Relaxed structures: NbTiGe

In NbTiGe, a fraction x of the Nb atoms was replaced by Zr. Every composition used one cell of 12 atoms with 4 of these sites, and the atoms and the lattice relaxed.

NbTiGe (I4/mmm), relaxed in HISS:
{"group": "I4/mmm", "cell": {"a": 3.647, "c": 14.482}, "sites": [["Ge", "4e", 0, 0, 0.3665], ["Nb", "4e", 0, 0, 0.1811], ["Ti", "4c", 0, 0.5, 0]]}

ZrNb3Ti4Ge4 (Amm2), relaxed in PBEsol:
{"group": "Amm2", "cell": {"a": 5.185, "b": 5.184, "c": 14.597}, "sites": [["Ge", "2a", 0, 0, 0.367], ["Ge", "2a", 0, 0, 0.6316], ["Ge", "2b", 0.5, 0, 0.1349], ["Ge", "2b", 0.5, 0, 0.8669], ["Nb", "2a", 0, 0, 0.1802], ["Nb", "2b", 0.5, 0, 0.3198], ["Nb", "2b", 0.5, 0, 0.6805], ["Ti", "8f", 0.2505, 0.2497, 0.0004], ["Zr", "2a", 0, 0, 0.8174]]}

ZrNb3Ti4Ge4 (Amm2), relaxed in HISS:
{"group": "Amm2", "cell": {"a": 5.208, "b": 5.207, "c": 14.563}, "sites": [["Ge", "2a", 0, 0, 0.3672], ["Ge", "2a", 0, 0, 0.6314], ["Ge", "2b", 0.5, 0, 0.1346], ["Ge", "2b", 0.5, 0, 0.8672], ["Nb", "2a", 0, 0, 0.1797], ["Nb", "2b", 0.5, 0, 0.3198], ["Nb", "2b", 0.5, 0, 0.68], ["Ti", "8f", 0.2506, 0.2497, 0.0006], ["Zr", "2a", 0, 0, 0.8177]]}

ZrNbTi2Ge2 (I4mm), relaxed in r2SCAN:
{"group": "I4mm", "cell": {"a": 3.737, "c": 14.76}, "sites": [["Ge", "2a", 0, 0, 0.3676], ["Ge", "2a", 0, 0, 0.6319], ["Nb", "2a", 0, 0, 0.8215], ["Ti", "4b", 0, 0.5, 0.4989], ["Zr", "2a", 0, 0, 0.1811]]}

ZrNbTi2Ge2 (I4mm), relaxed in PBEsol:
{"group": "I4mm", "cell": {"a": 3.698, "c": 14.68}, "sites": [["Ge", "2a", 0, 0, 0.3676], ["Ge", "2a", 0, 0, 0.6321], ["Nb", "2a", 0, 0, 0.8207], ["Ti", "4b", 0, 0.5, 0.4991], ["Zr", "2a", 0, 0, 0.1816]]}

ZrNbTi2Ge2 (started in I4mm), relaxed in HSE06:
{"group": "Fmm2", "cell": {"a": 5.266, "b": 5.273, "c": 14.713}, "sites": [["Ge", "4a", 0, 0, 0.3682], ["Ge", "4a", 0, 0, 0.6322], ["Nb", "4a", 0, 0, 0.1786], ["Ti", "8b", 0.25, 0.25, 0.001], ["Zr", "4a", 0, 0, 0.8189]]}

Zr3NbTi4Ge4 (Amm2), relaxed in PBEsol:
{"group": "Amm2", "cell": {"a": 5.276, "b": 5.276, "c": 14.766}, "sites": [["Ge", "2a", 0, 0, 0.3682], ["Ge", "2a", 0, 0, 0.633], ["Ge", "2b", 0.5, 0, 0.13], ["Ge", "2b", 0.5, 0, 0.8685], ["Nb", "2a", 0, 0, 0.821], ["Ti", "8f", 0.249, 0.2496, 0.4995], ["Zr", "2a", 0, 0, 0.1808], ["Zr", "2b", 0.5, 0, 0.3201], ["Zr", "2b", 0.5, 0, 0.6806]]}

Zr3NbTi4Ge4 (Amm2), relaxed in HISS:
{"group": "Amm2", "cell": {"a": 5.277, "b": 5.358, "c": 14.729}, "sites": [["Ge", "2a", 0, 0, 0.3696], ["Ge", "2a", 0, 0, 0.6317], ["Ge", "2b", 0.5, 0, 0.1291], ["Ge", "2b", 0.5, 0, 0.8692], ["Nb", "2a", 0, 0, 0.8221], ["Ti", "8f", 0.2488, 0.2496, 0.4992], ["Zr", "2a", 0, 0, 0.1803], ["Zr", "2b", 0.5, 0, 0.3215], ["Zr", "2b", 0.5, 0, 0.6797]]}
